Relaxed structures from a DFT study of Re on Ge's site in GeTe (R3m)

They can include metastable forms and reference structures, such as a clean host or a free molecule. Learned potentials proposed many of the starting structures, and made any amorphous part.

A periodic cell (Ge49ReTe50, charge +1, atomic moments summing to 1.7 μB), relaxed in r2SCAN+rVV10:
100
Lattice="10.4285 -6.0209 -7.205 0 12.0418 -7.205 10.4285 6.0209 7.205" pbc="T T T"
Ge 10.43 3.633 -10.88
Ge 8.357 7.226 -10.87
Ge 12.502 7.225 -10.87
Te 10.43 -1.186 -9.412
Te 8.351 2.423 -9.389
Te 12.509 2.424 -9.39
Te 6.267 6.035 -9.392
Te 10.431 6.034 -9.373
Te 14.594 6.034 -9.39
Te 4.179 9.646 -9.401
Te 8.349 9.638 -9.389
Te 12.513 9.637 -9.386
Te 16.682 9.641 -9.398
Ge 10.429 1.19 -7.265
Ge 6.249 8.442 -7.264
Ge 14.609 8.441 -7.261
Ge 8.338 4.811 -7.243
Ge 12.515 4.81 -7.242
Ge 10.426 8.4 -7.244
Te 10.427 -3.8 -5.988
Te 1.939 10.941 -5.982
Te 18.919 10.941 -5.984
Te 8.351 -0.029 -5.795
Te 12.508 -0.029 -5.793
Te 6.229 3.603 -5.754
Te 10.43 3.607 -5.789
Te 8.333 7.229 -5.787
Te 12.524 7.227 -5.787
Te 4.154 7.256 -5.801
Te 16.706 7.255 -5.796
Te 6.23 10.855 -5.79
Te 14.627 10.855 -5.787
Te 14.634 3.6 -5.749
Te 10.429 10.881 -5.743
Ge 6.268 -1.206 -3.654
Ge 14.591 -1.208 -3.652
Ge 2.08 6.038 -3.654
Ge 10.426 6.026 -3.65
Ge 18.777 6.037 -3.654
Ge 10.427 13.111 -3.694
Ge 6.243 13.251 -3.654
Ge 14.616 13.253 -3.654
Ge 10.431 -1.178 -3.638
Ge 4.207 2.422 -3.623
Ge 8.339 2.416 -3.64
Ge 12.512 2.418 -3.638
Ge 16.634 2.43 -3.631
Ge 6.252 6.027 -3.637
Ge 14.6 6.028 -3.637
Ge 4.18 9.634 -3.643
Ge 8.331 9.624 -3.639
Ge 12.523 9.621 -3.638
Ge 16.677 9.632 -3.64
Te 6.26 1.21 -2.176
Te 10.429 1.198 -2.178
Te 14.596 1.212 -2.177
Te 4.168 4.816 -2.18
Te 8.337 4.823 -2.187
Te 12.518 4.826 -2.186
Te 16.69 4.817 -2.181
Te 6.236 8.442 -2.178
Te 10.428 8.436 -2.186
Te 14.622 8.441 -2.177
Te 8.343 12.04 -2.191
Te 12.516 12.043 -2.193
Te 1.91 1.147 -2.103
Te 18.959 1.149 -2.097
Te 10.437 15.835 -2.075
Ge 4.177 -0.004 -0.056
Ge 16.677 -0.003 -0.056
Ge 2.102 3.608 -0.062
Ge 18.753 3.612 -0.069
Ge 8.35 14.454 -0.058
Ge 12.509 14.454 -0.062
Ge 8.332 0.029 -0.02
Ge 12.523 0.028 -0.021
Ge 6.251 3.615 -0.038
Ge 10.428 3.63 -0.028
Ge 14.606 3.615 -0.038
Ge 4.178 7.214 -0.023
Ge 8.345 7.236 -0.037
Ge 12.51 7.236 -0.032
Ge 16.682 7.217 -0.024
Ge 6.269 10.843 -0.033
Ge 14.59 10.846 -0.035
Ge 10.429 10.853 -0.048
Te 4.173 2.409 1.415
Te 8.344 2.44 1.437
Te 12.514 2.44 1.435
Te 16.688 2.412 1.415
Te 6.276 6.019 1.434
Te 10.428 6.04 1.42
Te 14.585 6.021 1.435
Te 8.358 9.643 1.422
Te 12.505 9.647 1.423
Te 10.43 13.254 1.413
Ge 10.43 8.466 3.498
Ge 8.332 4.83 3.566
Ge 12.528 4.83 3.557
Re 10.425 5.995 6.869

A periodic cell (Ge49ReTe50, charge -1), relaxed in r2SCAN+rVV10:
100
Lattice="10.4285 -6.0209 -7.205 0 12.0418 -7.205 10.4285 6.0209 7.205" pbc="T T T"
Ge 10.434 3.643 -10.883
Ge 8.374 7.216 -10.878
Ge 12.493 7.215 -10.878
Te 10.433 -1.216 -9.404
Te 8.355 2.421 -9.393
Te 12.514 2.42 -9.394
Te 6.272 6.03 -9.393
Te 10.432 6.025 -9.381
Te 14.595 6.028 -9.394
Te 4.166 9.642 -9.403
Te 8.353 9.631 -9.39
Te 12.515 9.631 -9.391
Te 16.704 9.644 -9.401
Ge 10.433 1.186 -7.261
Ge 6.248 8.441 -7.258
Ge 14.618 8.441 -7.26
Ge 8.38 -2.413 -7.228
Ge 12.488 -2.411 -7.226
Ge 8.33 4.806 -7.238
Ge 12.539 4.806 -7.239
Ge 2.104 8.464 -7.23
Ge 10.433 8.456 -7.238
Ge 4.161 12.017 -7.23
Ge 16.707 12.017 -7.231
Te 10.434 -3.809 -5.948
Te 18.94 10.947 -5.944
Te 1.926 10.95 -5.947
Te 8.352 -0.022 -5.792
Te 12.515 -0.019 -5.791
Te 6.233 3.6 -5.755
Te 10.434 3.604 -5.784
Te 14.634 3.598 -5.755
Te 4.158 7.245 -5.792
Te 8.339 7.239 -5.784
Te 12.529 7.238 -5.784
Te 16.709 7.247 -5.793
Te 6.241 10.851 -5.79
Te 10.434 10.877 -5.752
Te 14.627 10.85 -5.791
Ge 10.435 6.025 -3.656
Ge 4.181 9.636 -3.652
Ge 6.262 -1.218 -3.644
Ge 10.434 -1.202 -3.648
Ge 14.607 -1.217 -3.643
Ge 8.321 2.402 -3.637
Ge 12.547 2.401 -3.635
Ge 2.077 6.026 -3.646
Ge 6.242 6.004 -3.641
Ge 14.626 6.004 -3.639
Ge 18.792 6.028 -3.647
Ge 16.684 9.635 -3.649
Ge 8.354 9.66 -3.641
Ge 12.514 9.661 -3.639
Ge 6.253 13.255 -3.643
Ge 14.617 13.255 -3.646
Ge 4.099 2.366 -3.542
Ge 16.766 2.367 -3.542
Ge 10.434 13.328 -3.544
Te 6.239 1.199 -2.162
Te 10.434 1.186 -2.183
Te 14.629 1.198 -2.16
Te 4.156 4.807 -2.162
Te 8.341 4.819 -2.188
Te 12.527 4.817 -2.186
Te 16.714 4.807 -2.162
Te 6.246 8.442 -2.193
Te 10.434 8.445 -2.188
Te 14.62 8.442 -2.189
Te 8.353 12.067 -2.163
Te 12.516 12.068 -2.163
Te 1.852 1.074 -2.088
Te 19.015 1.076 -2.092
Te 10.435 15.928 -2.095
Ge 8.347 0.014 -0.038
Ge 12.52 0.014 -0.038
Ge 6.25 3.606 -0.038
Ge 10.433 3.599 -0.047
Ge 14.615 3.606 -0.038
Ge 4.187 7.218 -0.042
Ge 8.335 7.235 -0.047
Ge 12.53 7.234 -0.046
Ge 16.679 7.218 -0.041
Ge 6.274 10.833 -0.045
Ge 14.594 10.833 -0.044
Ge 10.434 10.857 -0.042
Ge 8.339 14.483 -0.025
Te 4.172 2.409 1.424
Te 8.349 2.42 1.428
Te 12.516 2.421 1.428
Te 16.696 2.409 1.422
Te 6.267 6.024 1.429
Te 10.432 6.025 1.398
Te 14.598 6.023 1.428
Te 8.356 9.636 1.426
Te 12.511 9.637 1.426
Te 10.435 13.256 1.421
Ge 8.347 4.82 3.492
Ge 12.521 4.822 3.492
Ge 10.435 8.427 3.485
Re 10.43 6.017 6.98

A periodic cell (Ge49ReTe50, atomic moments summing to 0.9 μB), relaxed in r2SCAN+rVV10:
100
Lattice="10.4285 -6.0209 -7.205 0 12.0418 -7.205 10.4285 6.0209 7.205" pbc="T T T"
Ge 10.426 3.634 -10.888
Ge 8.362 7.207 -10.886
Ge 12.495 7.21 -10.886
Te 10.435 -1.199 -9.418
Te 8.353 2.42 -9.402
Te 12.51 2.422 -9.4
Te 6.268 6.02 -9.401
Te 10.431 6.026 -9.387
Te 14.594 6.021 -9.402
Te 4.171 9.64 -9.419
Te 8.346 9.628 -9.4
Te 12.519 9.627 -9.403
Te 16.694 9.638 -9.408
Ge 10.43 1.185 -7.273
Ge 6.243 8.432 -7.277
Ge 14.61 8.43 -7.269
Ge 8.329 4.798 -7.248
Ge 12.524 4.799 -7.245
Ge 10.425 8.423 -7.246
Te 10.438 -3.807 -5.982
Te 1.917 10.939 -5.986
Te 18.934 10.923 -5.978
Te 8.354 -0.032 -5.804
Te 12.51 -0.033 -5.8
Te 6.23 3.597 -5.768
Te 10.431 3.598 -5.793
Te 14.633 3.597 -5.76
Te 4.156 7.245 -5.811
Te 8.334 7.224 -5.799
Te 12.524 7.225 -5.794
Te 16.703 7.242 -5.802
Te 6.232 10.847 -5.805
Te 14.626 10.843 -5.801
Te 10.431 10.882 -5.753
Ge 6.261 -1.218 -3.66
Ge 14.598 -1.217 -3.662
Ge 8.32 2.408 -3.651
Ge 2.077 6.033 -3.659
Ge 6.239 6.006 -3.654
Ge 10.426 6.016 -3.668
Ge 18.783 6.027 -3.657
Ge 4.177 9.627 -3.66
Ge 8.342 9.629 -3.654
Ge 16.684 9.631 -3.662
Ge 6.241 13.246 -3.661
Ge 14.616 13.245 -3.66
Ge 10.424 -1.191 -3.647
Ge 4.121 2.379 -3.57
Ge 12.526 2.41 -3.646
Ge 16.68 2.396 -3.606
Ge 14.609 6.013 -3.645
Ge 12.518 9.624 -3.648
Ge 10.415 13.195 -3.637
Te 6.242 1.2 -2.179
Te 10.428 1.19 -2.195
Te 14.61 1.198 -2.181
Te 4.16 4.812 -2.179
Te 8.335 4.818 -2.201
Te 12.518 4.819 -2.196
Te 16.7 4.806 -2.183
Te 6.239 8.433 -2.197
Te 10.43 8.426 -2.197
Te 14.624 8.436 -2.194
Te 8.339 12.039 -2.187
Te 12.514 12.043 -2.192
Te 1.876 1.072 -2.121
Te 18.967 1.135 -2.107
Te 10.474 15.864 -2.092
Ge 4.166 -0.018 -0.057
Ge 2.077 3.604 -0.058
Ge 6.244 3.606 -0.052
Ge 14.61 3.611 -0.053
Ge 18.768 3.597 -0.055
Ge 12.525 7.234 -0.052
Ge 10.43 10.847 -0.055
Ge 12.503 14.452 -0.06
Ge 8.334 0.016 -0.04
Ge 12.517 0.02 -0.041
Ge 16.691 -0.028 -0.045
Ge 10.429 3.606 -0.049
Ge 4.18 7.21 -0.04
Ge 8.341 7.23 -0.049
Ge 16.679 7.214 -0.042
Ge 6.265 10.833 -0.047
Ge 14.593 10.837 -0.048
Ge 8.325 14.466 -0.049
Te 4.17 2.404 1.406
Te 8.343 2.429 1.42
Te 12.52 2.426 1.413
Te 16.685 2.403 1.41
Te 6.273 6.013 1.423
Te 10.436 6.028 1.398
Te 14.594 6.018 1.418
Te 8.354 9.635 1.415
Te 12.51 9.635 1.417
Te 10.425 13.25 1.406
Ge 12.528 4.811 3.482
Ge 10.439 8.443 3.483
Ge 8.362 4.819 3.554
Re 10.405 6.015 6.913

A periodic cell (Ge49ReTe50, charge +2, atomic moments summing to 2.5 μB), relaxed in r2SCAN+rVV10:
100
Lattice="10.4285 -6.0209 -7.205 0 12.0418 -7.205 10.4285 6.0209 7.205" pbc="T T T"
Ge 10.434 3.621 -10.867
Ge 8.358 7.228 -10.861
Ge 12.514 7.227 -10.86
Te 10.434 -1.192 -9.401
Te 8.359 2.416 -9.386
Te 12.509 2.416 -9.386
Te 6.273 6.032 -9.386
Te 10.436 6.031 -9.361
Te 14.601 6.032 -9.385
Te 4.182 9.632 -9.403
Te 8.348 9.634 -9.384
Te 12.523 9.634 -9.384
Te 16.686 9.633 -9.402
Ge 10.433 1.195 -7.255
Ge 6.254 8.435 -7.262
Ge 10.433 8.386 -7.251
Ge 14.615 8.435 -7.263
Ge 8.36 4.821 -7.24
Ge 12.51 4.822 -7.242
Te 10.438 -3.799 -5.991
Te 1.931 10.941 -5.999
Te 18.942 10.939 -6
Te 8.352 -0.031 -5.787
Te 12.515 -0.029 -5.786
Te 10.436 3.607 -5.782
Te 8.341 7.225 -5.786
Te 12.528 7.226 -5.788
Te 4.151 7.251 -5.797
Te 16.718 7.252 -5.796
Te 6.234 10.851 -5.788
Te 14.638 10.851 -5.791
Te 6.23 3.6 -5.747
Te 14.642 3.6 -5.748
Te 10.436 10.874 -5.746
Ge 6.272 -1.207 -3.654
Ge 14.598 -1.207 -3.656
Ge 4.292 2.477 -3.686
Ge 16.574 2.48 -3.691
Ge 2.086 6.032 -3.655
Ge 18.783 6.032 -3.655
Ge 10.434 13.077 -3.723
Ge 6.249 13.243 -3.659
Ge 14.623 13.241 -3.658
Ge 10.434 -1.179 -3.631
Ge 8.365 2.42 -3.627
Ge 12.502 2.42 -3.627
Ge 6.271 6.036 -3.631
Ge 10.435 6.028 -3.641
Ge 14.6 6.038 -3.63
Ge 4.186 9.631 -3.635
Ge 8.34 9.616 -3.634
Ge 12.531 9.619 -3.636
Ge 16.685 9.634 -3.635
Te 6.266 1.215 -2.183
Te 10.434 1.194 -2.164
Te 14.605 1.216 -2.184
Te 4.182 4.824 -2.187
Te 8.349 4.825 -2.177
Te 12.521 4.825 -2.177
Te 16.689 4.821 -2.185
Te 6.243 8.44 -2.171
Te 10.437 8.435 -2.182
Te 14.629 8.444 -2.172
Te 8.35 12.033 -2.197
Te 12.519 12.035 -2.197
Te 1.962 1.131 -2.082
Te 18.91 1.13 -2.082
Te 10.437 15.825 -2.077
Ge 4.194 0.018 -0.067
Ge 16.679 0.019 -0.07
Ge 2.113 3.616 -0.066
Ge 18.759 3.614 -0.066
Ge 10.436 10.852 -0.051
Ge 8.361 14.441 -0.078
Ge 12.509 14.44 -0.075
Ge 8.337 0.025 -0.011
Ge 12.533 0.025 -0.013
Ge 6.26 3.616 -0.038
Ge 10.437 3.632 -0.022
Ge 14.609 3.617 -0.038
Ge 4.188 7.21 -0.016
Ge 8.362 7.229 -0.029
Ge 12.508 7.226 -0.029
Ge 16.681 7.212 -0.016
Ge 6.286 10.845 -0.026
Ge 14.586 10.845 -0.025
Te 4.178 2.411 1.419
Te 8.35 2.443 1.441
Te 12.522 2.442 1.442
Te 16.693 2.412 1.418
Te 6.287 6.015 1.437
Te 10.434 6.031 1.426
Te 14.585 6.013 1.436
Te 8.375 9.638 1.432
Te 12.497 9.636 1.431
Te 10.435 13.254 1.411
Ge 8.33 4.809 3.561
Ge 12.541 4.81 3.559
Ge 10.435 8.451 3.562
Re 10.435 6.025 6.804

A periodic cell (Ge24ReTe25, charge +2, net moment 3 μB), relaxed in HSE06:
50
Lattice="0 0 -10.8076 10.4285 6.0209 -3.6025 0 -12.0418 -3.6025" pbc="T T T"
Ge 8.332 -4.844 -14.423
Ge 10.399 -1.18 -14.403
Te 0.044 -9.805 -13.195
Te 8.546 4.928 -13.136
Te 2.099 -6.07 -12.968
Te 6.314 1.229 -12.968
Te 6.285 -6.027 -12.927
Te 4.221 -2.42 -12.931
Te 8.368 -2.414 -12.912
Ge 2.041 -3.643 -10.863
Ge 6.094 -3.551 -10.926
Ge 4.178 0.027 -10.879
Ge 4.132 -7.249 -10.825
Ge 10.4 -3.636 -10.841
Ge 8.293 -0.002 -10.846
Ge 6.239 3.597 -10.827
Ge 10.402 3.61 -10.82
Te 1.957 -1.087 -9.596
Te 4.172 -4.778 -9.353
Te 6.226 -1.175 -9.364
Te 2.102 -8.441 -9.295
Te 0.018 -4.822 -9.341
Te 4.212 2.429 -9.339
Te 8.354 2.432 -9.322
Te 8.482 -4.888 -9.226
Ge 6.252 -6.013 -7.261
Ge 8.302 -2.441 -7.262
Ge 10.406 1.032 -7.32
Ge 8.315 4.798 -7.255
Ge 2.076 -6.006 -7.221
Ge 4.181 -2.453 -7.2
Ge 2.07 1.193 -7.199
Ge 6.222 1.179 -7.223
Te 4.222 -7.195 -5.764
Te 8.384 -0.027 -5.75
Te 0.017 -7.179 -5.728
Te 2.097 -3.59 -5.71
Te 6.267 -3.599 -5.738
Te 0.014 0.002 -5.698
Te 4.172 0.013 -5.696
Te 6.246 3.605 -5.714
Re 0.021 -12.028 -3.984
Ge 2.117 -8.446 -3.675
Ge 8.348 2.392 -3.661
Ge 4.278 2.464 -3.724
Ge 4.146 -4.864 -3.643
Ge 2.053 -1.222 -3.64
Ge 6.265 -1.225 -3.619
Te 1.983 1.139 -2.079
Te 0.011 -2.255 -2.021

A periodic cell (Ge24ReTe25, charge +1, net moment 2 μB), relaxed in HSE06:
50
Lattice="0 0 -10.8076 10.4285 6.0209 -3.6025 0 -12.0418 -3.6025" pbc="T T T"
Ge 8.34 -4.857 -14.437
Ge 10.392 -1.176 -14.408
Te 0.054 -9.81 -13.174
Te 8.539 4.923 -13.122
Te 2.103 -6.061 -12.968
Te 6.299 1.22 -12.961
Te 6.292 -6.026 -12.936
Te 4.223 -2.414 -12.931
Te 8.367 -2.411 -12.92
Ge 2.046 -3.625 -10.854
Ge 6.12 -3.568 -10.896
Ge 4.167 0.012 -10.881
Ge 8.302 -0.001 -10.854
Ge 4.137 -7.257 -10.835
Ge 10.403 -3.632 -10.848
Ge 6.259 3.61 -10.834
Ge 10.394 3.622 -10.833
Te 1.956 -1.078 -9.575
Te 6.235 -1.175 -9.365
Te 2.108 -8.439 -9.308
Te 0.012 -4.812 -9.348
Te 4.177 -4.781 -9.346
Te 4.223 2.437 -9.346
Te 8.36 2.436 -9.331
Te 8.497 -4.889 -9.238
Re 10.424 -6.018 -7.543
Ge 6.248 -6.054 -7.254
Ge 10.402 1.077 -7.277
Ge 8.322 4.798 -7.252
Ge 2.07 -6.008 -7.227
Ge 4.182 -2.462 -7.203
Ge 8.324 -2.444 -7.247
Ge 2.078 1.199 -7.228
Ge 6.216 1.187 -7.233
Te 4.209 -7.205 -5.757
Te 0.025 -7.181 -5.724
Te 2.099 -3.597 -5.719
Te 6.272 -3.61 -5.743
Te 0.028 0.009 -5.718
Te 4.179 0.017 -5.711
Te 8.383 -0.02 -5.738
Te 6.253 3.607 -5.723
Ge 2.091 -8.442 -3.675
Ge 4.152 -4.857 -3.651
Ge 2.061 -1.223 -3.662
Ge 4.2 2.418 -3.67
Ge 8.313 2.413 -3.652
Ge 6.263 -1.229 -3.625
Te 1.975 1.126 -2.089
Te 0.029 -2.233 -2.042

A periodic cell (Ge24ReTe25, net moment 1 μB), relaxed in HSE06:
50
Lattice="0 0 -10.8076 10.4285 6.0209 -3.6025 0 -12.0418 -3.6025" pbc="T T T"
Ge 8.336 -4.872 -14.457
Ge 10.391 -1.18 -14.426
Te 0.031 -9.817 -13.168
Te 8.519 4.912 -13.125
Te 2.105 -6.059 -12.973
Te 6.28 1.206 -12.951
Te 6.282 -6.031 -12.947
Te 4.22 -2.418 -12.931
Te 8.361 -2.418 -12.947
Ge 6.161 -3.598 -10.853
Ge 10.407 -3.622 -10.879
Ge 4.15 -0.017 -10.856
Ge 8.31 -0.005 -10.864
Ge 10.382 3.624 -10.854
Ge 4.148 -7.268 -10.843
Ge 2.06 -3.622 -10.833
Ge 6.255 3.605 -10.839
Te 1.947 -1.096 -9.565
Te 6.24 -1.179 -9.37
Te 2.11 -8.441 -9.329
Te 8.547 -4.879 -9.253
Te 0.006 -4.823 -9.349
Te 4.181 -4.791 -9.336
Te 4.217 2.429 -9.342
Te 8.352 2.425 -9.343
Ge 2.084 1.198 -7.251
Ge 6.249 -6.088 -7.218
Ge 2.058 -6.01 -7.225
Ge 4.179 -2.463 -7.222
Ge 8.328 -2.436 -7.231
Ge 10.399 1.11 -7.246
Ge 6.214 1.198 -7.24
Ge 8.341 4.811 -7.241
Te 0.021 -7.186 -5.727
Te 4.189 -7.216 -5.747
Te 2.092 -3.6 -5.742
Te 6.262 -3.614 -5.747
Te 0.028 0.009 -5.738
Te 4.178 0.018 -5.73
Te 8.379 -0.014 -5.732
Te 6.261 3.609 -5.73
Re 10.389 5.992 -3.868
Ge 2.065 -8.449 -3.653
Ge 4.154 -4.853 -3.66
Ge 2.071 -1.225 -3.677
Ge 6.256 -1.243 -3.622
Ge 4.126 2.375 -3.623
Ge 8.286 2.424 -3.616
Te 0.052 -2.209 -2.051
Te 1.913 1.098 -2.087

A periodic cell (Ge24ReTe25, charge -1), relaxed in HSE06:
50
Lattice="0 0 -10.8076 10.4285 6.0209 -3.6025 0 -12.0418 -3.6025" pbc="T T T"
Ge 8.339 -4.86 -14.471
Ge 10.399 -1.177 -14.441
Te 0.022 -9.826 -13.156
Te 8.527 4.92 -13.126
Te 2.101 -6.032 -12.97
Te 6.265 -6.026 -12.971
Te 8.349 -2.424 -12.966
Te 6.266 1.196 -12.953
Te 4.208 -2.413 -12.939
Ge 10.418 -3.603 -10.894
Ge 8.337 0.001 -10.869
Ge 10.392 3.626 -10.869
Ge 4.156 -7.266 -10.849
Ge 2.122 -3.597 -10.8
Ge 6.29 -3.645 -10.756
Ge 4.157 -0.049 -10.839
Ge 6.26 3.61 -10.847
Te 1.932 -1.094 -9.553
Te 0.006 -4.823 -9.366
Te 6.259 -1.191 -9.366
Te 4.211 2.428 -9.357
Te 8.346 2.412 -9.367
Te 2.1 -8.445 -9.345
Te 8.593 -4.946 -9.276
Te 4.203 -4.802 -9.321
Ge 2.082 1.199 -7.279
Ge 8.344 4.815 -7.303
Ge 6.254 -6.095 -7.206
Ge 2.055 -6.015 -7.235
Ge 4.183 -2.455 -7.236
Ge 8.379 -2.391 -7.198
Ge 6.218 1.207 -7.246
Ge 10.421 1.245 -7.152
Te 2.078 -3.604 -5.762
Te 6.259 -3.609 -5.765
Te 0.023 0.009 -5.765
Te 6.262 3.612 -5.75
Te 0.018 -7.196 -5.735
Te 4.171 -7.219 -5.749
Te 4.168 0.015 -5.745
Te 8.377 0.013 -5.718
Re 10.409 6.005 -3.816
Ge 4.172 -4.827 -3.664
Ge 2.093 -1.222 -3.691
Ge 2.039 -8.424 -3.635
Ge 6.249 -1.24 -3.632
Ge 4.106 2.367 -3.597
Ge 8.28 2.437 -3.605
Te 0.015 -2.132 -2.072
Te 1.888 1.086 -2.085

A periodic cell (Ge24ReTe25, charge +2, net moment 3 μB), relaxed in DD-RSH-CAM:
50
Lattice="0 0 -10.8076 10.4285 6.0209 -3.6025 0 -12.0418 -3.6025" pbc="T T T"
Ge 8.331 -4.846 -14.439
Ge 10.398 -1.177 -14.415
Te 0.045 -9.796 -13.177
Te 8.539 4.924 -13.105
Te 2.097 -6.068 -12.953
Te 6.312 1.228 -12.954
Te 6.283 -6.029 -12.917
Te 4.215 -2.416 -12.921
Te 8.368 -2.417 -12.901
Ge 2.043 -3.643 -10.873
Ge 6.104 -3.556 -10.942
Ge 10.4 -3.636 -10.861
Ge 4.177 0.025 -10.891
Ge 8.293 -0.005 -10.862
Ge 4.133 -7.248 -10.842
Ge 6.236 3.595 -10.839
Ge 10.4 3.611 -10.836
Te 1.965 -1.091 -9.579
Te 2.102 -8.443 -9.283
Te 0.018 -4.82 -9.326
Te 4.179 -4.779 -9.337
Te 6.228 -1.178 -9.349
Te 4.21 2.428 -9.323
Te 8.352 2.431 -9.312
Te 8.475 -4.882 -9.214
Ge 6.254 -6.015 -7.272
Ge 8.303 -2.439 -7.271
Ge 10.408 1.043 -7.335
Ge 8.318 4.799 -7.277
Ge 2.076 -6.008 -7.236
Ge 4.183 -2.456 -7.212
Ge 2.067 1.191 -7.215
Ge 6.223 1.179 -7.239
Te 0.018 -7.186 -5.717
Te 4.221 -7.196 -5.75
Te 2.094 -3.589 -5.699
Te 6.268 -3.6 -5.723
Te 0.013 0.002 -5.69
Te 4.171 0.015 -5.683
Te 8.386 -0.019 -5.734
Te 6.252 3.608 -5.704
Ge 2.115 -8.445 -3.688
Ge 4.143 -4.862 -3.659
Ge 2.054 -1.222 -3.66
Ge 8.348 2.394 -3.672
Ge 4.272 2.461 -3.743
Ge 6.264 -1.223 -3.634
Te 1.988 1.142 -2.071
Te 0.013 -2.264 -2.009
Re 0.019 0.012 -0.361

A periodic cell (Ge24ReTe25, charge +1, net moment 2 μB), relaxed in DD-RSH-CAM:
50
Lattice="0 0 -10.8076 10.4285 6.0209 -3.6025 0 -12.0418 -3.6025" pbc="T T T"
Ge 8.338 -4.858 -14.451
Ge 10.392 -1.174 -14.421
Te 0.055 -9.808 -13.162
Te 8.539 4.923 -13.101
Te 2.103 -6.059 -12.954
Te 6.29 -6.027 -12.925
Te 4.219 -2.411 -12.92
Te 8.367 -2.415 -12.908
Te 6.3 1.22 -12.949
Ge 4.138 -7.258 -10.85
Ge 2.047 -3.626 -10.865
Ge 6.13 -3.572 -10.909
Ge 10.402 -3.631 -10.867
Ge 4.167 0.01 -10.895
Ge 8.302 -0.003 -10.871
Ge 6.259 3.61 -10.848
Ge 10.393 3.622 -10.848
Te 1.959 -1.079 -9.562
Te 6.237 -1.176 -9.351
Te 2.106 -8.441 -9.295
Te 0.013 -4.812 -9.333
Te 4.182 -4.784 -9.33
Te 4.224 2.437 -9.332
Te 8.358 2.435 -9.32
Te 8.497 -4.886 -9.223
Re 10.42 -6.023 -7.519
Ge 6.25 -6.053 -7.267
Ge 8.323 -2.442 -7.26
Ge 10.403 1.085 -7.293
Ge 8.322 4.8 -7.271
Ge 2.07 -6.011 -7.242
Ge 4.183 -2.463 -7.217
Ge 2.077 1.198 -7.246
Ge 6.216 1.189 -7.249
Te 0.025 -7.186 -5.713
Te 4.209 -7.204 -5.745
Te 2.096 -3.594 -5.706
Te 6.273 -3.609 -5.728
Te 0.029 0.009 -5.708
Te 4.176 0.017 -5.697
Te 8.383 -0.014 -5.723
Te 6.256 3.609 -5.71
Ge 2.091 -8.441 -3.689
Ge 4.15 -4.856 -3.667
Ge 2.061 -1.224 -3.678
Ge 4.194 2.415 -3.691
Ge 8.314 2.414 -3.666
Ge 6.261 -1.228 -3.64
Te 1.971 1.127 -2.071
Te 0.029 -2.237 -2.025

A periodic cell (Ge24ReTe25, net moment 1 μB), relaxed in DD-RSH-CAM:
50
Lattice="0 0 -10.8076 10.4285 6.0209 -3.6025 0 -12.0418 -3.6025" pbc="T T T"
Ge 8.333 -4.876 -14.466
Ge 10.39 -1.182 -14.438
Te 0.027 -9.827 -13.158
Te 8.544 4.924 -13.119
Te 2.106 -6.058 -12.961
Te 6.282 -6.032 -12.931
Te 4.221 -2.417 -12.919
Te 8.362 -2.423 -12.929
Te 6.276 1.203 -12.938
Ge 4.146 -7.268 -10.859
Ge 6.169 -3.605 -10.868
Ge 10.404 -3.621 -10.887
Ge 4.146 -0.016 -10.873
Ge 8.308 -0.005 -10.883
Ge 6.265 3.609 -10.857
Ge 10.377 3.624 -10.863
Ge 2.061 -3.626 -10.846
Te 1.934 -1.094 -9.557
Te 6.243 -1.178 -9.359
Te 2.108 -8.445 -9.311
Te 0.009 -4.822 -9.336
Te 4.189 -4.794 -9.318
Te 4.223 2.434 -9.329
Te 8.353 2.426 -9.326
Te 8.532 -4.879 -9.235
Ge 10.398 1.122 -7.26
Ge 2.08 1.197 -7.266
Ge 6.213 1.197 -7.257
Ge 8.337 4.808 -7.257
Ge 6.248 -6.09 -7.228
Ge 2.057 -6.01 -7.239
Ge 4.176 -2.464 -7.236
Ge 8.328 -2.435 -7.247
Te 0.023 -7.185 -5.716
Te 4.185 -7.218 -5.734
Te 2.088 -3.595 -5.726
Te 6.264 -3.612 -5.734
Te 0.029 0.008 -5.72
Te 4.174 0.018 -5.712
Te 8.38 -0.007 -5.715
Te 6.261 3.611 -5.715
Re 10.397 6 -3.874
Ge 2.064 -8.453 -3.67
Ge 4.152 -4.853 -3.679
Ge 2.07 -1.23 -3.686
Ge 4.126 2.374 -3.652
Ge 6.255 -1.243 -3.636
Ge 8.281 2.424 -3.626
Te 1.93 1.105 -2.076
Te 0.047 -2.22 -2.031

A periodic cell (Ge24ReTe25, charge -1), relaxed in DD-RSH-CAM:
50
Lattice="0 0 -10.8076 10.4285 6.0209 -3.6025 0 -12.0418 -3.6025" pbc="T T T"
Ge 8.339 -4.861 -14.481
Ge 10.397 -1.173 -14.454
Te 0.023 -9.829 -13.147
Te 8.53 4.922 -13.112
Te 2.103 -6.032 -12.959
Te 6.266 -6.028 -12.954
Te 4.21 -2.413 -12.926
Te 8.353 -2.427 -12.95
Te 6.266 1.194 -12.941
Ge 4.154 -7.267 -10.865
Ge 10.415 -3.6 -10.903
Ge 4.159 -0.045 -10.858
Ge 8.337 0.001 -10.887
Ge 6.264 3.612 -10.859
Ge 10.391 3.627 -10.879
Ge 2.122 -3.604 -10.818
Ge 6.286 -3.643 -10.778
Te 1.931 -1.092 -9.544
Te 0.008 -4.822 -9.352
Te 6.26 -1.189 -9.356
Te 8.345 2.414 -9.351
Te 2.098 -8.447 -9.328
Te 8.579 -4.937 -9.258
Te 4.206 -4.803 -9.305
Te 4.215 2.43 -9.341
Ge 2.083 1.199 -7.291
Ge 6.216 1.206 -7.263
Ge 8.345 4.816 -7.313
Ge 6.248 -6.093 -7.223
Ge 2.054 -6.014 -7.248
Ge 4.186 -2.458 -7.25
Ge 8.372 -2.387 -7.215
Ge 10.42 1.24 -7.174
Te 6.26 -3.608 -5.75
Te 0.019 -7.195 -5.721
Te 4.169 -7.218 -5.737
Te 2.078 -3.6 -5.745
Te 0.024 0.01 -5.747
Te 4.166 0.014 -5.726
Te 8.376 0.017 -5.702
Te 6.263 3.613 -5.739
Re 10.407 6.004 -3.811
Ge 2.044 -8.423 -3.653
Ge 4.171 -4.828 -3.682
Ge 2.094 -1.226 -3.699
Ge 6.251 -1.241 -3.645
Ge 4.108 2.368 -3.626
Ge 8.278 2.432 -3.62
Te 0.017 -2.149 -2.055
Te 1.899 1.093 -2.069
